Relaxed structures: MnFe2Ga3

In MnFe2Ga3, every Ga atom was replaced by Al or In. Each began in the structure of MnFe2Ga3, and the atoms and the lattice relaxed within its symmetry.

MnFe2Ga3 (Cmmm), spin-polarized, relaxed in PBEsol:
{"group": "Cmmm", "cell": {"a": 3.699, "b": 11.132, "c": 3.634}, "sites": [["Fe", "4i", 0, 0.3319, 0], ["Ga", "2c", 0, 0.5, 0.5], ["Ga", "4j", 0, 0.1675, 0.5], ["Mn", "2a", 0, 0, 0]]}

MnFe2Ga3 (Cmmm), spin-polarized, relaxed in r2SCAN+rVV10:
{"group": "Cmmm", "cell": {"a": 3.731, "b": 11.285, "c": 3.726}, "sites": [["Fe", "4i", 0, 0.3297, 0], ["Ga", "2c", 0, 0.5, 0.5], ["Ga", "4j", 0, 0.167, 0.5], ["Mn", "2a", 0, 0, 0]]}

MnFe2Al3 (Cmmm), spin-polarized, relaxed in PBEsol:
{"group": "Cmmm", "cell": {"a": 3.76, "b": 11.288, "c": 3.503}, "sites": [["Al", "2c", 0, 0.5, 0.5], ["Al", "4j", 0, 0.168, 0.5], ["Fe", "4i", 0, 0.3325, 0], ["Mn", "2a", 0, 0, 0]]}

MnFe2Al3 (Cmmm), spin-polarized, relaxed in HSE06:
{"group": "Cmmm", "cell": {"a": 3.823, "b": 11.534, "c": 7.573}, "sites": [["Al", "4l", 0, 0.5, 0.2519], ["Al", "8n", 0, 0.1669, 0.2524], ["Fe", "4i", 0, 0.329, 0], ["Fe", "4j", 0, 0.3296, 0.5], ["Mn", "2a", 0, 0, 0], ["Mn", "2d", 0, 0, 0.5]]}

MnFe2In3 (Cmmm), spin-polarized, unstable to distortion according to a learned potential, relaxed in PBEsol:
{"group": "Cmmm", "cell": {"a": 4.091, "b": 12.303, "c": 3.82}, "sites": [["Fe", "4i", 0, 0.3313, 0], ["In", "2c", 0, 0.5, 0.5], ["In", "4j", 0, 0.1676, 0.5], ["Mn", "2a", 0, 0, 0]]}

MnFe2In3 (Cmmm), spin-polarized, unstable to distortion according to a learned potential, relaxed in r2SCAN+rVV10:
{"group": "Cmmm", "cell": {"a": 4.097, "b": 12.367, "c": 3.986}, "sites": [["Fe", "4i", 0, 0.328, 0], ["In", "2c", 0, 0.5, 0.5], ["In", "4j", 0, 0.1671, 0.5], ["Mn", "2a", 0, 0, 0]]}

MnFe2In3 (Cmmm), spin-polarized, unstable to distortion according to a learned potential, relaxed in HSE06:
{"group": "Cmmm", "cell": {"a": 4.169, "b": 12.645, "c": 4.128}, "sites": [["Fe", "4i", 0, 0.3264, 0], ["In", "2c", 0, 0.5, 0.5], ["In", "4j", 0, 0.1672, 0.5], ["Mn", "2a", 0, 0, 0]]}

MnFe2Al3 (Cmmm), held on the lattice of MnFe2Ga3, spin-polarized, relaxed in r2SCAN:
{"group": "Cmmm", "cell": {"a": 3.743, "b": 11.333, "c": 3.742}, "sites": [["Al", "2c", 0, 0.5, 0.5], ["Al", "4j", 0, 0.1671, 0.5], ["Fe", "4i", 0, 0.3307, 0], ["Mn", "2a", 0, 0, 0]]}

MnFe2Al3 (Cmmm), held on the lattice of MnFe2Ga3, spin-polarized, relaxed in PBEsol:
{"group": "Cmmm", "cell": {"a": 3.699, "b": 11.132, "c": 3.633}, "sites": [["Al", "2c", 0, 0.5, 0.5], ["Al", "4j", 0, 0.1675, 0.5], ["Fe", "4i", 0, 0.3325, 0], ["Mn", "2a", 0, 0, 0]]}

MnFe2Al3 (Cmmm), held on the lattice of MnFe2Ga3, spin-polarized, relaxed in HSE06:
{"group": "Cmmm", "cell": {"a": 3.793, "b": 11.532, "c": 3.847}, "sites": [["Al", "2c", 0, 0.5, 0.5], ["Al", "4j", 0, 0.1671, 0.5], ["Fe", "4i", 0, 0.329, 0], ["Mn", "2a", 0, 0, 0]]}
